Relaxed structures: TiSe3

In TiSe3, a fraction x of the Se atoms was replaced by Te. Every composition used one cell of 8 atoms with 6 of these sites, and the atoms and the lattice relaxed.

TiSe3 (P21/m), relaxed in LDA (CP2K):
{"group": "P2_1/m", "cell": {"a": 5.182, "b": 3.449, "c": 9.025, "beta": 95.35}, "sites": [["Se", "2e", 0.0358, 0.75, 0.827], ["Se", "2e", 0.259, 0.25, 0.552], ["Se", "2e", 0.426, 0.25, 0.17], ["Ti", "2e", 0.2234, 0.75, 0.3371]]}

Ti2TeSe5 (Pm), relaxed in rVV10 (our DFT code):
{"group": "Pm", "cell": {"a": 5.459, "b": 3.592, "c": 9.72, "beta": 95.93}, "sites": [["Se", "1a", 0.253, 0, 0.5442], ["Se", "1a", 0.4056, 0, 0.1835], ["Se", "1a", 0.9623, 0, 0.1862], ["Se", "1b", 0.5802, 0.5, 0.7962], ["Se", "1b", 0.7416, 0.5, 0.4494], ["Te", "1b", 0.0549, 0.5, 0.8498], ["Ti", "1a", 0.7895, 0, 0.6468], ["Ti", "1b", 0.213, 0.5, 0.3439]]}

Ti2TeSe5 (Pm), relaxed in HSE06+D3(BJ) (our DFT code):
{"group": "Pm", "cell": {"a": 5.239, "b": 3.489, "c": 9.242, "beta": 96.27}, "sites": [["Se", "1a", 0.2566, 0, 0.5465], ["Se", "1a", 0.4057, 0, 0.1749], ["Se", "1a", 0.9582, 0, 0.1807], ["Se", "1b", 0.5774, 0.5, 0.8047], ["Se", "1b", 0.7404, 0.5, 0.4475], ["Te", "1b", 0.0586, 0.5, 0.853], ["Ti", "1a", 0.7875, 0, 0.651], ["Ti", "1b", 0.2157, 0.5, 0.3417]]}

TiTe2Se (P21/m), relaxed in rVV10 (our DFT code):
{"group": "P2_1/m", "cell": {"a": 5.69, "b": 3.712, "c": 9.996, "beta": 101.38}, "sites": [["Se", "2e", 0.0856, 0.75, 0.814], ["Te", "2e", 0.2724, 0.25, 0.5508], ["Te", "2e", 0.3753, 0.25, 0.1518], ["Ti", "2e", 0.1899, 0.75, 0.3229]]}

TiTe2Se (P21/m), relaxed in HSE06+D3(BJ) (our DFT code):
{"group": "P2_1/m", "cell": {"a": 5.419, "b": 3.577, "c": 9.467, "beta": 100.74}, "sites": [["Se", "2e", 0.0872, 0.75, 0.8255], ["Te", "2e", 0.2699, 0.25, 0.5535], ["Te", "2e", 0.3879, 0.25, 0.1473], ["Ti", "2e", 0.191, 0.75, 0.3202]]}

TiTe2Se (P21/m), relaxed in LDA (CP2K):
{"group": "P2_1/m", "cell": {"a": 5.53, "b": 3.604, "c": 9.687, "beta": 101.42}, "sites": [["Se", "2e", 0.0903, 0.75, 0.815], ["Te", "2e", 0.2726, 0.25, 0.5524], ["Te", "2e", 0.3764, 0.25, 0.1495], ["Ti", "2e", 0.1878, 0.75, 0.3221]]}

Ti2Te5Se (Pm), relaxed in rVV10 (our DFT code):
{"group": "Pm", "cell": {"a": 5.873, "b": 3.746, "c": 10.04, "beta": 100.72}, "sites": [["Se", "1a", 0.9272, 0, 0.1863], ["Te", "1a", 0.2669, 0, 0.5461], ["Te", "1a", 0.3868, 0, 0.1594], ["Te", "1b", 0.0917, 0.5, 0.823], ["Te", "1b", 0.6204, 0.5, 0.8462], ["Te", "1b", 0.7242, 0.5, 0.4478], ["Ti", "1a", 0.7908, 0, 0.6692], ["Ti", "1b", 0.192, 0.5, 0.3219]]}

Ti2Te5Se (Pm), relaxed in HSE06+D3(BJ) (our DFT code):
{"group": "Pm", "cell": {"a": 5.594, "b": 3.607, "c": 9.518, "beta": 100.04}, "sites": [["Se", "1a", 0.927, 0, 0.1767], ["Te", "1a", 0.2643, 0, 0.5499], ["Te", "1a", 0.3922, 0, 0.1528], ["Te", "1b", 0.0941, 0.5, 0.8341], ["Te", "1b", 0.6087, 0.5, 0.8493], ["Te", "1b", 0.7276, 0.5, 0.4437], ["Ti", "1a", 0.7935, 0, 0.6724], ["Ti", "1b", 0.1927, 0.5, 0.3212]]}

TiTe3 (P21/m), relaxed in HSE06+D3(BJ) (our DFT code):
{"group": "P2_1/m", "cell": {"a": 5.734, "b": 3.642, "c": 9.553, "beta": 98.58}, "sites": [["Te", "2e", 0.0774, 0.75, 0.8323], ["Te", "2e", 0.2667, 0.25, 0.5509], ["Te", "2e", 0.4049, 0.25, 0.1569], ["Ti", "2e", 0.2105, 0.75, 0.3284]]}
